Relaxed structures: BaCaPt2O6

In BaCaPt2O6, every Ca atom was replaced by Mg, Zn, Sr or Cd. Each began in the structure of BaCaPt2O6, and the atoms and the lattice relaxed within its symmetry.

BaCaPt2O6 (Amm2), relaxed in r2SCAN:
{"group": "Amm2", "cell": {"a": 7.649, "b": 3.211, "c": 10.262}, "sites": [["Ba", "2b", 0.5, 0, 0.2465], ["Ca", "2a", 0, 0, 0.7457], ["O", "2a", 0, 0, 0.0775], ["O", "2b", 0.5, 0, 0.9392], ["O", "4c", 0.1929, 0, 0.3764], ["O", "4c", 0.2753, 0, 0.6196], ["Pt", "4c", 0.2398, 0, 0.9995]]}

BaMgPt2O6 (Amm2), unstable to distortion according to a learned potential, relaxed in PBEsol:
{"group": "Amm2", "cell": {"a": 7.574, "b": 3.192, "c": 9.986}, "sites": [["Ba", "2b", 0.5, 0, 0.2474], ["Mg", "2a", 0, 0, 0.7158], ["O", "2a", 0, 0, 0.085], ["O", "2b", 0.5, 0, 0.9409], ["O", "4c", 0.1937, 0, 0.3763], ["O", "4c", 0.2651, 0, 0.6272], ["Pt", "4c", 0.2382, 0, 0.002]]}

BaZnPt2O6 (Amm2), relaxed in PBEsol (doubtful: two programs disagree under PBEsol):
{"group": "Amm2", "cell": {"a": 7.512, "b": 3.211, "c": 10.468}, "sites": [["Ba", "2b", 0.5, 0, 0.2521], ["O", "2a", 0, 0, 0.0785], ["O", "2b", 0.5, 0, 0.9396], ["O", "4c", 0.206, 0, 0.3878], ["O", "4c", 0.2697, 0, 0.6263], ["Pt", "4c", 0.2456, 0, 0.0047], ["Zn", "2a", 0, 0, 0.6923]]}

BaSrPt2O6 (Amm2), relaxed in PBEsol:
{"group": "Amm2", "cell": {"a": 7.63, "b": 3.233, "c": 10.431}, "sites": [["Ba", "2b", 0.5, 0, 0.2463], ["O", "2a", 0, 0, 0.0724], ["O", "2b", 0.5, 0, 0.9356], ["O", "4c", 0.2005, 0, 0.381], ["O", "4c", 0.2837, 0, 0.6167], ["Pt", "4c", 0.245, 0, 0.9998], ["Sr", "2a", 0, 0, 0.7507]]}

BaCdPt2O6 (Amm2), relaxed in PBEsol:
{"group": "Amm2", "cell": {"a": 7.546, "b": 3.192, "c": 10.322}, "sites": [["Ba", "2b", 0.5, 0, 0.2467], ["Cd", "2a", 0, 0, 0.7411], ["O", "2a", 0, 0, 0.0781], ["O", "2b", 0.5, 0, 0.9365], ["O", "4c", 0.1977, 0, 0.3784], ["O", "4c", 0.2774, 0, 0.6195], ["Pt", "4c", 0.2413, 0, 0.0008]]}

BaSrPt2O6 (Amm2), held on the lattice of BaCaPt2O6, relaxed in r2SCAN:
{"group": "Amm2", "cell": {"a": 7.649, "b": 3.211, "c": 10.262}, "sites": [["Ba", "2b", 0.5, 0, 0.2462], ["O", "2a", 0, 0, 0.0699], ["O", "2b", 0.5, 0, 0.9394], ["O", "4c", 0.1996, 0, 0.3787], ["O", "4c", 0.2819, 0, 0.6184], ["Pt", "4c", 0.2442, 0, 0.9994], ["Sr", "2a", 0, 0, 0.7515]]}

BaSrPt2O6 (Amm2), held on the lattice of BaCaPt2O6, relaxed in PBEsol:
{"group": "Amm2", "cell": {"a": 7.593, "b": 3.207, "c": 10.188}, "sites": [["Ba", "2b", 0.5, 0, 0.2454], ["O", "2a", 0, 0, 0.0716], ["O", "2b", 0.5, 0, 0.9371], ["O", "4c", 0.1999, 0, 0.3787], ["O", "4c", 0.283, 0, 0.6186], ["Pt", "4c", 0.2447, 0, 0.9996], ["Sr", "2a", 0, 0, 0.7521]]}
